Relaxed structures: BiAlH6

In BiAlH6, every Al atom was replaced by Sc, Ga or In. Each began in the structure of BiAlH6, and the atoms and the lattice relaxed within its symmetry.

BiAlH6 (Fm-3m), unstable to distortion according to a learned potential, relaxed in PBEsol (VASP):
{"group": "Fm-3m", "cell": {"a": 7.686}, "sites": [["Al", "4b", 0, 0, 0.5], ["Bi", "4a", 0, 0, 0], ["H", "24e", 0, 0, 0.2717]]}

BiGaH6 (Fm-3m), unstable to distortion according to a learned potential, relaxed in PBEsol (VASP):
{"group": "Fm-3m", "cell": {"a": 7.63}, "sites": [["Bi", "4a", 0, 0, 0], ["Ga", "4b", 0, 0, 0.5], ["H", "24e", 0, 0, 0.2716]]}

BiInH6 (Fm-3m), relaxed in PBEsol (VASP):
{"group": "Fm-3m", "cell": {"a": 7.994}, "sites": [["Bi", "4a", 0, 0, 0], ["H", "24e", 0, 0, 0.2588], ["In", "4b", 0, 0, 0.5]]}

BiGaH6 (Fm-3m), held on the lattice of BiAlH6, relaxed in PBEsol (VASP):
{"group": "Fm-3m", "cell": {"a": 7.686}, "sites": [["Bi", "4a", 0, 0, 0], ["Ga", "4b", 0, 0, 0.5], ["H", "24e", 0, 0, 0.2717]]}
